La2AgZnSb4 (P-4m2)

La2AgZnSb4 was modelled from La2AgInSb4 (P-4m2; itself made from LaAgSb2 by substitution) by replacing In by Zn.

How was it computed?
VASP relaxed the cell in PBE, with PBE PAW potentials (Zn, Ag, Sb, La), a 450 eV cutoff, Gaussian smearing of 0.1 eV. A copy was also relaxed with the machine-learned potential PET-OMAD-S and LAK (VASP).

Computing times, on virtual CPUs of a shared server
Method | k-points | One run
PBE (VASP) | 9×9×4 | 2.9 min on 2 CPUs
LAK (VASP) | 9×9×4 | 4.1 min on 16 CPUs
PET-OMAD-S | n/a | under 1 s on 1 CPU
One run is the wall time to compute the 8-atom cell from scratch, at fixed geometry with those k-points, plus any analysis of its bands, orbitals and charges, which differs between methods.

The density of states is a broadened average over interpolated bands, and can be 20% or more from the value at the Fermi level itself.

What does the calculation predict?
Formation energy (eV/atom): PBE gives −0.727, PET-OMAD-S gives −0.708
Volume per atom (Å³): PBE gives 26.68, PET-OMAD-S gives 25.19, LAK gives 28.20
Bulk modulus (GPa): PET-OMAD-S gives 63
Density of states at E_F (states/eV per atom): PBE gives 0.21, LAK gives 0.18

It has no band gap in PBE, and the states at the Fermi level are mainly Sb p and La d.

What is known of its stability?
At 0 K, PET-OMAD-S finds no imaginary vibration in a supercell of 32 atoms.

Where are the atoms?
data_La2AgZnSb4
_symmetry_space_group_name_H-M 'P-4m2'
_symmetry_Int_Tables_number 115
_cell_length_a 4.464
_cell_length_b 4.464
_cell_length_c 10.709
_cell_angle_alpha 90
_cell_angle_beta 90
_cell_angle_gamma 90
loop_
_atom_site_label
_atom_site_fract_x
_atom_site_fract_y
_atom_site_fract_z
Ag1 0.5 0.5 0
Zn1 0 0 0
Sb1 0.5 0 0.1682
Sb2 0 0 0.5
Sb3 0.5 0.5 0.5
La1 0 0.5 0.266